Relaxed structures: W5AlN6

One point defect at a time was put into W5AlN6: Al vacancy; W-on-Al antisite; W vacancy (site 1 of 5). The perfect cell has 48 atoms. Its lattice was held, and the atoms relaxed.

A neutral Al vacancy in W5AlN6 (P3m1), 48-atom cell, relaxed in r2SCAN:
{"group": "P3m1", "cell": {"a": 5.871, "c": 18.48}, "sites": [["Al", "3d", 0.001, 0.5005, 0.8735], ["N", "1a", 0, 0, 0.3247], ["N", "1a", 0, 0, 0.673], ["N", "1a", 0, 0, 0.9936], ["N", "1c", "2/3", "1/3", 0.1499], ["N", "1c", "2/3", "1/3", 0.4913], ["N", "1c", "2/3", "1/3", 0.8399], ["N", "3d", 0.0029, 0.5014, 0.9751], ["N", "3d", 0.0047, 0.5024, 0.3201], ["N", "3d", 0.1601, 0.3202, 0.1493], ["N", "3d", 0.1607, 0.3215, 0.496], ["N", "3d", 0.1701, 0.3403, 0.8316], ["N", "3d", 0.5075, 0.0149, 0.6616], ["W", "1a", 0, 0, 0.2171], ["W", "1a", 0, 0, 0.5653], ["W", "1c", "2/3", "1/3", 0.0426], ["W", "1c", "2/3", "1/3", 0.3839], ["W", "1c", "2/3", "1/3", 0.7298], ["W", "3d", 0.0033, 0.5017, 0.2126], ["W", "3d", 0.1685, 0.3369, 0.3878], ["W", "3d", 0.1719, 0.3439, 0.042], ["W", "3d", 0.1764, 0.3528, 0.7315], ["W", "3d", 0.5032, 0.0063, 0.5565]]}

A neutral Al vacancy in W5AlN6 (P3m1), 48-atom cell, relaxed in PBEsol:
{"group": "P3m1", "cell": {"a": 5.85, "c": 18.433}, "sites": [["Al", "3d", 0.002, 0.501, 0.8738], ["N", "1a", 0, 0, 0.3244], ["N", "1a", 0, 0, 0.6723], ["N", "1a", 0, 0, 0.9926], ["N", "1c", "2/3", "1/3", 0.1497], ["N", "1c", "2/3", "1/3", 0.4921], ["N", "1c", "2/3", "1/3", 0.8396], ["N", "3d", 0.0028, 0.5014, 0.3206], ["N", "3d", 0.0029, 0.5014, 0.976], ["N", "3d", 0.16, 0.3201, 0.4955], ["N", "3d", 0.1606, 0.3212, 0.1498], ["N", "3d", 0.169, 0.338, 0.8309], ["N", "3d", 0.5081, 0.0163, 0.6619], ["W", "1a", 0, 0, 0.217], ["W", "1a", 0, 0, 0.5644], ["W", "1c", "2/3", "1/3", 0.0424], ["W", "1c", "2/3", "1/3", 0.3847], ["W", "1c", "2/3", "1/3", 0.73], ["W", "3d", 0.0017, 0.5009, 0.2128], ["W", "3d", 0.1678, 0.3357, 0.3875], ["W", "3d", 0.1712, 0.3424, 0.0427], ["W", "3d", 0.1756, 0.3512, 0.7305], ["W", "3d", 0.5019, 0.0038, 0.5564]]}

A neutral W-on-Al antisite in W5AlN6 (P3m1), 48-atom cell, relaxed in r2SCAN:
{"group": "P3m1", "cell": {"a": 5.871, "c": 18.48}, "sites": [["Al", "3d", 0.5029, 0.0057, 0.8833], ["N", "1a", 0, 0, 0.3229], ["N", "1a", 0, 0, 0.6643], ["N", "1a", 0, 0, 0.9666], ["N", "1c", "2/3", "1/3", 0.1528], ["N", "1c", "2/3", "1/3", 0.4909], ["N", "1c", "2/3", "1/3", 0.8443], ["N", "3d", 0.0044, 0.5022, 0.3203], ["N", "3d", 0.162, 0.3239, 0.1487], ["N", "3d", 0.1659, 0.3318, 0.4944], ["N", "3d", 0.183, 0.3659, 0.841], ["N", "3d", 0.5005, 0.001, 0.9815], ["N", "3d", 0.5076, 0.0153, 0.6628], ["W", "1a", 0, 0, 0.2155], ["W", "1a", 0, 0, 0.5581], ["W", "1a", 0, 0, 0.8443], ["W", "1c", "2/3", "1/3", 0.0476], ["W", "1c", "2/3", "1/3", 0.3834], ["W", "1c", "2/3", "1/3", 0.7318], ["W", "3d", 0.0078, 0.5039, 0.2133], ["W", "3d", 0.1595, 0.319, 0.0424], ["W", "3d", 0.1675, 0.335, 0.3871], ["W", "3d", 0.1704, 0.3407, 0.7274], ["W", "3d", 0.5031, 0.0063, 0.557]]}

A neutral W-on-Al antisite in W5AlN6 (P3m1), 48-atom cell, relaxed in PBEsol:
{"group": "P3m1", "cell": {"a": 5.85, "c": 18.433}, "sites": [["Al", "3d", 0.503, 0.0059, 0.8832], ["N", "1a", 0, 0, 0.3225], ["N", "1a", 0, 0, 0.6643], ["N", "1a", 0, 0, 0.9678], ["N", "1c", "2/3", "1/3", 0.1528], ["N", "1c", "2/3", "1/3", 0.4919], ["N", "1c", "2/3", "1/3", 0.8425], ["N", "3d", 0.0022, 0.5011, 0.3208], ["N", "3d", 0.163, 0.3261, 0.15], ["N", "3d", 0.1657, 0.3313, 0.494], ["N", "3d", 0.1836, 0.3672, 0.8392], ["N", "3d", 0.5, 0, 0.9817], ["N", "3d", 0.5075, 0.0149, 0.6627], ["W", "1a", 0, 0, 0.2153], ["W", "1a", 0, 0, 0.5578], ["W", "1a", 0, 0, 0.8456], ["W", "1c", "2/3", "1/3", 0.0474], ["W", "1c", "2/3", "1/3", 0.3844], ["W", "1c", "2/3", "1/3", 0.7311], ["W", "3d", 0.0045, 0.5023, 0.2137], ["W", "3d", 0.1609, 0.3217, 0.0433], ["W", "3d", 0.1671, 0.3341, 0.3866], ["W", "3d", 0.1701, 0.3402, 0.7269], ["W", "3d", 0.502, 0.004, 0.5567]]}

A neutral W vacancy (site 1 of 5) in W5AlN6 (P3m1), 48-atom cell, relaxed in r2SCAN:
{"group": "P3m1", "cell": {"a": 5.871, "c": 18.48}, "sites": [["Al", "1b", "1/3", "2/3", 0.8712], ["Al", "3d", 0.3273, 0.1636, 0.8726], ["N", "1a", 0, 0, 0.1487], ["N", "1a", 0, 0, 0.4935], ["N", "1a", 0, 0, 0.8395], ["N", "1b", "1/3", "2/3", 0.3209], ["N", "1b", "1/3", "2/3", 0.6764], ["N", "1b", "1/3", "2/3", 0.9721], ["N", "3d", 0.0006, 0.5003, 0.149], ["N", "3d", 0.0124, 0.5062, 0.4976], ["N", "3d", 0.3273, 0.1636, 0.6677], ["N", "3d", 0.3362, 0.1681, 0.9757], ["N", "3d", 0.3376, 0.1688, 0.3229], ["N", "3d", 0.5007, 0.0013, 0.8329], ["W", "1a", 0, 0, 0.0413], ["W", "1a", 0, 0, 0.3857], ["W", "1b", "1/3", "2/3", 0.2128], ["W", "1b", "1/3", "2/3", 0.5681], ["W", "3d", 0.0036, 0.5018, 0.0414], ["W", "3d", 0.0055, 0.5027, 0.3894], ["W", "3d", 0.329, 0.1645, 0.5605], ["W", "3d", 0.3335, 0.1668, 0.2141], ["W", "3d", 0.5155, 0.031, 0.7234]]}

A neutral W vacancy (site 1 of 5) in W5AlN6 (P3m1), 48-atom cell, relaxed in PBEsol:
{"group": "P3m1", "cell": {"a": 5.85, "c": 18.433}, "sites": [["Al", "1b", "1/3", "2/3", 0.8719], ["Al", "3d", 0.3276, 0.1638, 0.8724], ["N", "1a", 0, 0, 0.1494], ["N", "1a", 0, 0, 0.4944], ["N", "1a", 0, 0, 0.8377], ["N", "1b", "1/3", "2/3", 0.3214], ["N", "1b", "1/3", "2/3", 0.6739], ["N", "1b", "1/3", "2/3", 0.9739], ["N", "3d", 0.001, 0.5005, 0.1497], ["N", "3d", 0.0112, 0.5056, 0.4974], ["N", "3d", 0.3247, 0.1623, 0.6678], ["N", "3d", 0.3359, 0.168, 0.9759], ["N", "3d", 0.3374, 0.1687, 0.3229], ["N", "3d", 0.5006, 0.0012, 0.8319], ["W", "1a", 0, 0, 0.0415], ["W", "1a", 0, 0, 0.3863], ["W", "1b", "1/3", "2/3", 0.2134], ["W", "1b", "1/3", "2/3", 0.5665], ["W", "3d", 0.0012, 0.5006, 0.0421], ["W", "3d", 0.0038, 0.5019, 0.3891], ["W", "3d", 0.3306, 0.1653, 0.5608], ["W", "3d", 0.3333, 0.1666, 0.2142], ["W", "3d", 0.5129, 0.0258, 0.7228]]}
